W2Sn2SSe7 (P3m1)

This crystal was derived from W2Mo2SSe7 (P3m1; itself made from MoSe2 by substitution) by replacing Mo by Sn.

How was it computed?
VASP relaxed the cell in PBE+D3(BJ), with PBE PAW potentials (S, Se, Sn_d, W_sv), a 450 eV cutoff, Gaussian smearing of 0.1 eV.

Computing times, on virtual CPUs of a shared server
Method | k-points | One run
PBE+D3(BJ) (VASP) | 10×10×1 | 2.6 min on 4 CPUs
One run is the wall time to compute the 12-atom cell from scratch, at fixed geometry with those k-points, plus any analysis of its bands, orbitals and charges, which differs between methods.

The density of states is a broadened average over interpolated bands, and can be 20% or more from the value at the Fermi level itself. The formation energy's elemental references include the S8 molecule.

Where are the atoms?
The crystal is trigonal (P3m1). Its primitive cell in fractional coordinates:
a, b, c = 3.478, 3.478, 24.963 Å; α, β, γ = 90°, 90°, 120°
S 0 0 0.9431
Se 0.3333 0.6667 0.5565
Se 0 0 0.8045
Se 0.3333 0.6667 0.7024
Se 0.3333 0.6667 0.0578
Se 0 0 0.3081
Se 0.3333 0.6667 0.1873
Se 0 0 0.4377
Sn 0 0 0.6287
Sn 0.3333 0.6667 0.8784
W 0 0 0.1226
W 0.3333 0.6667 0.3729

What does the calculation predict?
Property | PBE+D3(BJ)
Formation energy (eV/atom) | −0.260
Volume per atom (Å³) | 21.80
Density of states within 0.4 eV of E_F (states/eV per atom) | 0.24

It has no band gap in PBE+D3(BJ), and the states at the Fermi level are mainly Se p.